Relaxed structures from a DFT study of Na on Ge's site in GeO2 (P42/mnm)

They can include metastable forms and reference structures, such as a clean host or a free molecule. Learned potentials proposed many of the starting structures, and made any amorphous part.

A periodic cell (Ge31NaO64, charge -1, atomic moments summing to 1.6 μB), relaxed in HSE06:
96
Lattice="0 8.8233 -5.7402 8.8233 0 -5.7402 -8.8233 0 -5.7402" pbc="T T T"
O 0.921 7.903 -15.623
O -1.365 7.488 -14.356
Ge 0.079 8.746 -14.319
O 0.84 3.561 -12.919
O -0.859 5.277 -12.91
Ge -2.205 6.62 -12.921
Ge 2.223 6.6 -12.902
O 0.882 7.942 -12.864
O -3.556 7.961 -12.916
O 5.263 7.983 -12.919
O -1.351 3.053 -11.468
Ge 0 4.404 -11.477
O -3.068 5.758 -11.482
O 1.353 5.752 -11.467
O -5.77 7.474 -11.496
O -1.354 7.471 -11.482
O 3.071 7.471 -11.467
Ge 2.224 2.211 -10.071
O 5.271 3.553 -10.05
O -5.279 5.279 -10.055
Ge 6.613 6.6 -10.071
O -3.549 7.966 -10.053
Ge -2.277 2.278 -10.043
O -3.581 3.581 -10.04
O 0.855 3.567 -10.036
O -0.864 5.269 -10.048
O 3.551 5.273 -10.024
Ge -6.644 6.645 -10.019
Ge -2.205 6.62 -10.043
Ge 2.198 6.625 -10.041
O 0.837 7.986 -10.049
O 5.257 7.968 -10.036
O -0.934 0.929 -9.849
O -3.084 1.364 -8.614
O 1.336 1.366 -8.615
O 5.704 1.385 -8.644
O -5.768 3.071 -8.609
O -1.365 3.086 -8.613
O 3.07 3.057 -8.614
O 7.438 3.12 -8.644
Ge -4.434 4.435 -8.598
Ge -0.001 4.412 -8.612
Ge 4.433 4.391 -8.626
O -7.439 5.707 -8.579
O 1.363 5.74 -8.611
O -3.071 5.768 -8.609
O 5.767 5.754 -8.614
O -5.706 7.44 -8.579
O -1.337 7.46 -8.608
O 3.082 7.462 -8.61
O 0.932 7.896 -7.374
O -0.838 0.839 -7.174
O -5.258 0.858 -7.188
O 3.547 0.859 -7.17
Ge -6.614 2.225 -7.152
Ge -2.199 2.2 -7.184
Ge 2.203 2.205 -7.18
Ge 6.643 2.18 -7.205
O 5.278 3.546 -7.169
O -3.553 3.552 -7.199
O 0.863 3.557 -7.176
O 3.579 5.245 -7.184
O -5.271 5.272 -7.172
O -0.856 5.259 -7.188
Ge 2.275 6.548 -7.18
Ge -2.225 6.614 -7.152
O -3.071 1.355 -5.757
O -1.355 3.072 -5.756
O 1.349 5.771 -5.756
Ge -4.42 0.002 -5.746
Ge -0.001 0.001 -5.742
Ge 4.42 0.001 -5.738
O -7.383 1.442 -5.741
O 1.353 1.354 -5.741
O 5.77 1.352 -5.728
O -5.709 3.116 -5.741
O 3.066 3.068 -5.742
Ge -4.412 4.413 -5.741
Ge -0.002 4.421 -5.746
Ge 4.411 4.413 -5.742
O -3.115 5.709 -5.741
O -1.442 7.382 -5.742
O -0.882 0.882 -4.359
O -5.264 0.842 -4.304
O 3.555 0.865 -4.307
Ge -2.223 2.224 -4.319
Ge 2.204 2.206 -4.304
O 0.858 3.549 -4.313
O -0.841 5.265 -4.304
Ge -4.412 0.001 -2.871
Ge 4.412 0.001 -2.872
Ge -0.079 0.079 -2.904
O 1.365 1.338 -2.868
Ge -0.001 4.412 -2.871
O -0.921 0.922 -1.6
Na -0.001 0.001 -0.001

A periodic cell (Ge31NaO64, charge -2, atomic moments summing to 0.8 μB), relaxed in DD-RSH-CAM:
96
Lattice="0 8.8233 -5.7402 8.8233 0 -5.7402 -8.8233 0 -5.7402" pbc="T T T"
O 0.926 7.902 -15.586
Ge 0.013 4.428 -14.348
O -1.381 7.452 -14.343
Ge 4.401 8.817 -14.348
O 0.842 3.565 -12.923
O -0.863 5.265 -12.911
Ge -2.212 6.625 -12.924
Ge 2.21 6.619 -12.92
O -3.562 7.973 -12.91
O 0.854 7.974 -12.905
O 5.264 7.987 -12.923
O -1.359 3.058 -11.496
Ge -4.437 4.442 -11.462
Ge 0 4.407 -11.485
O -3.065 5.771 -11.481
O 1.367 5.75 -11.49
O -5.766 7.472 -11.482
O -1.361 7.47 -11.485
O 3.078 7.463 -11.491
Na -8.789 8.796 -11.473
Ge -4.432 8.817 -11.48
Ge 2.21 2.217 -10.065
O -3.559 3.565 -10.053
O -0.856 5.276 -10.055
Ge 2.231 6.598 -10.061
Ge 6.611 6.619 -10.065
O 0.881 7.948 -10.121
Ge -2.164 2.17 -10.015
O 0.837 3.572 -10.047
O 5.274 3.556 -10.026
O -5.271 5.277 -10.038
O 3.563 5.266 -10.05
Ge -2.206 6.629 -10.045
Ge -6.657 6.662 -10.024
O -3.554 7.976 -10.047
O 5.255 7.991 -10.047
O -0.918 0.926 -9.871
Ge -0.001 0.006 -8.659
Ge 0.09 8.739 -8.673
O -3.115 1.389 -8.584
O 1.378 1.386 -8.602
O 5.743 1.373 -8.612
O -5.763 3.06 -8.611
O -1.384 3.12 -8.583
O 3.067 3.079 -8.617
O 7.457 3.086 -8.612
Ge -4.407 4.413 -8.613
Ge 0.001 4.415 -8.614
Ge 4.394 4.435 -8.622
O -7.433 5.711 -8.582
O 1.39 5.713 -8.649
O -3.053 5.768 -8.61
O 5.751 5.762 -8.616
O -5.706 7.439 -8.582
O 3.115 7.44 -8.649
O -1.367 7.486 -8.614
O 0.926 7.9 -7.38
O -5.254 0.848 -7.184
O -0.854 0.859 -7.165
O 3.565 0.869 -7.171
Ge -6.59 2.223 -7.154
Ge -2.202 2.208 -7.174
Ge 2.204 2.217 -7.184
Ge 6.533 2.296 -7.182
O -3.551 3.557 -7.187
O 0.856 3.567 -7.169
O 5.235 3.593 -7.169
O -5.256 5.261 -7.189
O -0.842 5.26 -7.184
O 3.551 5.278 -7.174
Ge -2.217 6.596 -7.153
Ge 2.18 6.649 -7.202
Ge 0 0.006 -5.775
O 5.772 1.363 -5.756
O -7.366 1.474 -5.752
O -1.468 7.372 -5.752
Ge 4.422 0.006 -5.745
O -3.058 1.355 -5.733
O 1.36 1.366 -5.745
O -5.699 3.116 -5.737
O -1.35 3.064 -5.734
O 3.057 3.071 -5.741
Ge -4.399 4.405 -5.747
Ge 0.012 4.438 -5.739
O -3.111 5.705 -5.737
O 1.357 5.77 -5.742
O -0.83 0.836 -4.325
O -5.246 0.853 -4.296
O 3.553 0.862 -4.315
Ge -2.197 2.203 -4.305
Ge 2.2 2.211 -4.305
O 0.852 3.559 -4.307
O -0.848 5.251 -4.296
Ge 4.413 0.004 -2.874
O 1.343 1.372 -2.874
O -0.926 0.935 -1.643

A periodic cell (Ge31NaO64, charge -3), relaxed in DD-RSH-CAM:
96
Lattice="0 8.8233 -5.7402 8.8233 0 -5.7402 -8.8233 0 -5.7402" pbc="T T T"
O 0.923 7.899 -15.588
O -1.378 7.448 -14.341
O 0.842 3.57 -12.922
O -0.858 5.265 -12.91
Ge -2.208 6.617 -12.924
Ge 2.203 6.62 -12.916
O -3.56 7.966 -12.909
O 0.851 7.972 -12.892
O 5.254 7.982 -12.922
O -1.357 3.06 -11.482
Ge -0.011 4.391 -11.481
O -3.06 5.765 -11.482
O 1.356 5.756 -11.482
O -5.766 7.468 -11.482
O -1.364 7.462 -11.481
O 3.067 7.468 -11.482
Ge -4.434 8.814 -11.482
Ge 2.215 2.216 -10.062
O -0.859 5.264 -10.054
Ge 6.608 6.609 -10.064
O -3.561 7.966 -10.054
O 0.851 7.973 -10.072
Ge -2.168 2.169 -10.023
O -3.557 3.558 -10.05
O 0.842 3.57 -10.041
O 5.265 3.559 -10.038
O -5.267 5.268 -10.05
O 3.557 5.267 -10.038
Ge -2.208 6.617 -10.039
Ge 2.203 6.62 -10.048
Ge -6.657 6.657 -10.023
O 5.253 7.981 -10.041
O -0.924 0.926 -9.848
Ge -0.001 0.001 -8.65
O -3.117 1.386 -8.581
O 1.377 1.377 -8.6
O 5.707 1.386 -8.643
O -5.756 3.07 -8.609
O -1.385 3.117 -8.581
O 3.067 3.07 -8.615
O 7.437 3.117 -8.642
Ge -4.412 4.413 -8.615
Ge 0 4.413 -8.612
Ge 4.411 4.413 -8.608
O -7.439 5.708 -8.581
O 1.385 5.708 -8.643
O -3.068 5.756 -8.608
O 5.755 5.756 -8.615
O -5.708 7.44 -8.581
O -1.378 7.448 -8.623
O 3.115 7.439 -8.642
O 0.922 7.899 -7.376
O -5.255 0.844 -7.182
O -0.853 0.853 -7.152
O 3.56 0.859 -7.169
Ge -6.608 2.217 -7.161
Ge -2.205 2.205 -7.176
Ge 2.207 2.208 -7.184
Ge 6.655 2.169 -7.2
O -3.558 3.558 -7.185
O 0.858 3.561 -7.169
O 5.265 3.558 -7.173
O -5.266 5.266 -7.186
O -0.843 5.256 -7.183
O 3.557 5.267 -7.173
Ge -2.216 6.609 -7.16
Ge 2.166 6.657 -7.2
Ge -0.001 0.001 -5.742
Ge 4.433 0.011 -5.742
O -3.069 1.357 -5.742
O 1.363 1.364 -5.742
O 5.764 1.357 -5.741
O -7.355 1.47 -5.742
O -5.707 3.118 -5.741
O -1.357 3.07 -5.742
O 3.059 3.061 -5.742
Ge -4.412 4.412 -5.742
Ge 0.01 4.434 -5.742
Ge 4.411 4.413 -5.741
O -3.118 5.707 -5.741
O 1.356 5.765 -5.741
O -1.469 7.356 -5.742
O -5.255 0.843 -4.301
O -0.852 0.853 -4.332
O 3.559 0.858 -4.314
Ge -2.205 2.205 -4.309
Ge 2.207 2.208 -4.3
O 0.857 3.56 -4.314
O -0.843 5.255 -4.301
Ge -4.412 0.001 -2.871
Ge 4.411 0.001 -2.871
O 1.377 1.378 -2.883
Ge -0.001 4.412 -2.871
Ge -0.001 0.001 -2.834
O -0.925 0.926 -1.635
Na 0 0.002 -0.002

A periodic cell (Ge31NaO64, charge -2, atomic moments summing to 0.8 μB), relaxed in DD-RSH-CAM:
96
Lattice="0 8.8233 -5.7402 8.8233 0 -5.7402 -8.8233 0 -5.7402" pbc="T T T"
O 0.922 7.903 -15.604
O -1.377 7.444 -14.343
O 0.842 3.569 -12.922
O -0.855 5.261 -12.909
Ge -2.203 6.611 -12.925
Ge 2.201 6.623 -12.912
O -3.562 7.961 -12.909
O 0.854 7.969 -12.903
O 5.256 7.982 -12.922
Na -0.031 0.032 -11.468
O -1.356 3.059 -11.48
O 3.113 3.125 -11.477
Ge -4.385 4.385 -11.46
Ge -0.01 4.392 -11.478
Ge 4.398 4.426 -11.485
O 5.698 5.712 -11.477
O -3.055 5.757 -11.48
O 1.351 5.765 -11.47
O -5.768 7.463 -11.494
O -1.36 7.463 -11.484
O 3.058 7.472 -11.47
Ge 0.001 8.822 -11.515
Ge 2.213 2.211 -10.064
O 5.261 3.564 -10.05
O -5.264 5.264 -10.053
Ge 6.613 6.611 -10.064
O -3.551 7.967 -10.054
O 0.827 7.997 -10.064
Ge -2.166 2.166 -10.022
O -3.552 3.553 -10.034
O 0.847 3.577 -10.033
O -0.853 5.268 -10.047
O 3.549 5.275 -10.023
Ge -2.199 6.616 -10.042
Ge 2.193 6.63 -10.04
Ge -6.659 6.66 -10.014
O 5.247 7.976 -10.033
O -0.928 0.928 -9.842
Ge 0.001 0 -8.656
Ge -4.403 0.012 -8.605
O -3.119 1.389 -8.58
O 1.38 1.378 -8.602
O 5.709 1.387 -8.648
O -5.769 3.06 -8.608
O -1.388 3.118 -8.58
O 3.075 3.067 -8.615
O 7.437 3.113 -8.648
Ge -4.416 4.416 -8.61
Ge -0.012 4.403 -8.605
Ge 4.431 4.393 -8.621
O -7.438 5.709 -8.582
O 1.371 5.74 -8.607
O 5.757 5.749 -8.614
O -3.06 5.769 -8.608
O -5.708 7.438 -8.581
O -1.343 7.459 -8.613
O 3.082 7.454 -8.606
O 0.931 7.897 -7.381
O -5.261 0.844 -7.181
O -0.855 0.853 -7.162
O 3.562 0.855 -7.169
Ge -6.606 2.232 -7.151
Ge -2.209 2.209 -7.18
Ge 2.213 2.203 -7.184
Ge 6.643 2.18 -7.199
O -3.566 3.567 -7.186
O 0.863 3.563 -7.169
O 5.273 3.55 -7.173
O 3.59 5.233 -7.168
O -5.273 5.272 -7.186
O -0.844 5.261 -7.181
Ge 2.292 6.531 -7.178
Ge -2.231 6.606 -7.151
O 1.359 5.769 -5.754
Ge -4.422 0.001 -5.743
Ge 4.431 0.01 -5.738
O -3.077 1.367 -5.749
O 1.361 1.36 -5.744
O 5.765 1.357 -5.739
O -7.353 1.459 -5.748
O -1.367 3.077 -5.749
O 3.066 3.055 -5.74
Ge -0.001 4.422 -5.744
O -1.457 7.353 -5.748
O -0.88 0.88 -4.378
O -5.255 0.837 -4.304
O 3.554 0.852 -4.306
Ge -2.231 2.231 -4.319
Ge 2.207 2.199 -4.302
O 0.857 3.551 -4.314
O -0.838 5.254 -4.304
Ge -4.413 0 -2.872
Ge -0.09 0.09 -2.926
O 1.365 1.343 -2.872
Ge 0.001 4.414 -2.872
O -0.931 0.93 -1.639

A periodic cell (Ge31NaO64, charge -1, atomic moments summing to 1.6 μB), relaxed in DD-RSH-CAM:
96
Lattice="0 8.8233 -5.7402 8.8233 0 -5.7402 -8.8233 0 -5.7402" pbc="T T T"
O 0.924 7.9 -15.604
O -1.367 7.48 -14.355
Ge 0.09 8.734 -14.303
O 0.836 3.569 -12.917
O -0.855 5.271 -12.909
Ge -2.203 6.619 -12.921
Ge 2.227 6.597 -12.902
O 0.882 7.942 -12.854
O -3.558 7.967 -12.917
O 5.255 7.988 -12.917
O -1.357 3.052 -11.468
Ge -0.002 4.405 -11.476
O -3.063 5.762 -11.482
O 1.36 5.756 -11.464
O -5.773 7.468 -11.496
O -1.359 7.466 -11.482
O 3.067 7.464 -11.464
Ge 2.231 2.215 -10.07
O -5.272 5.272 -10.052
Ge 6.61 6.593 -10.071
O -3.554 7.97 -10.054
O 0.831 7.993 -10.052
Ge -2.287 2.288 -10.043
O -3.585 3.585 -10.042
O 0.847 3.57 -10.035
O 5.266 3.558 -10.048
O -0.859 5.267 -10.046
O 3.559 5.265 -10.022
Ge -6.646 6.647 -10.014
Ge -2.206 6.622 -10.043
Ge 2.202 6.622 -10.039
O 5.254 7.977 -10.035
O -0.934 0.932 -9.833
O -3.082 1.371 -8.613
O 1.345 1.367 -8.614
O 5.708 1.389 -8.647
O -5.771 3.068 -8.609
O -1.372 3.083 -8.612
O 3.066 3.054 -8.615
O 7.435 3.115 -8.646
Ge -4.434 4.435 -8.6
Ge 0 4.413 -8.611
Ge 4.433 4.391 -8.624
O -7.437 5.71 -8.577
O 1.37 5.742 -8.611
O -3.067 5.771 -8.609
O 5.77 5.758 -8.615
O -5.71 7.437 -8.577
O -1.346 7.458 -8.609
O 3.08 7.455 -8.61
O 0.933 7.894 -7.391
O -5.255 0.849 -7.188
O -0.832 0.833 -7.172
O 3.553 0.855 -7.169
Ge -6.611 2.232 -7.153
Ge -2.203 2.204 -7.184
Ge 2.205 2.204 -7.181
Ge 6.645 2.179 -7.209
O -3.561 3.561 -7.201
O 0.858 3.559 -7.177
O 5.271 3.553 -7.171
O 3.583 5.24 -7.181
O -5.268 5.267 -7.176
O -0.848 5.256 -7.188
Ge 2.286 6.537 -7.18
Ge -2.232 6.611 -7.153
O -3.068 1.362 -5.759
O -1.361 3.069 -5.759
O 1.355 5.774 -5.756
Ge -4.42 -0.001 -5.747
Ge -0.001 0.001 -5.742
Ge 4.419 0.002 -5.736
O 1.358 1.359 -5.742
O 5.772 1.358 -5.727
O -7.365 1.461 -5.741
O -5.706 3.119 -5.741
O 3.062 3.063 -5.742
Ge -4.412 4.413 -5.742
Ge 0.001 4.42 -5.747
Ge 4.411 4.413 -5.742
O -3.119 5.707 -5.742
O -1.46 7.364 -5.742
O -0.883 0.884 -4.37
O -5.257 0.837 -4.306
O 3.556 0.859 -4.306
Ge -2.228 2.229 -4.322
Ge 2.202 2.206 -4.302
O 0.854 3.555 -4.314
O -0.838 5.256 -4.306
Ge -4.412 0.001 -2.872
Ge 4.411 0.001 -2.871
Ge -0.092 0.091 -2.921
O 1.366 1.346 -2.868
Ge -0.001 4.413 -2.871
O -0.926 0.926 -1.62
Na -0.001 0.001 -0.002
